Relaxed structures: GeSb2Se4

In GeSb2Se4, every Se atom was replaced by S or Te. Each began in the structure of GeSb2Se4, and the atoms and the lattice relaxed within its symmetry.

GeSb2Te4 (R-3m), relaxed in rVV10:
{"group": "R-3m", "cell": {"a": 4.381, "c": 39.953}, "sites": [["Ge", "3a", 0, 0, 0], ["Sb", "6c", 0, 0, 0.1403], ["Te", "6c", 0, 0, 0.2915], ["Te", "6c", 0, 0, 0.4301]]}

GeSb2S4 (R-3m), held on the lattice of GeSb2Se4, relaxed in rVV10:
{"group": "R-3m", "cell": {"a": 4.095, "c": 37.6}, "sites": [["Ge", "3a", 0, 0, 0], ["S", "6c", 0, 0, 0.2967], ["S", "6c", 0, 0, 0.4242], ["Sb", "6c", 0, 0, 0.1268]]}
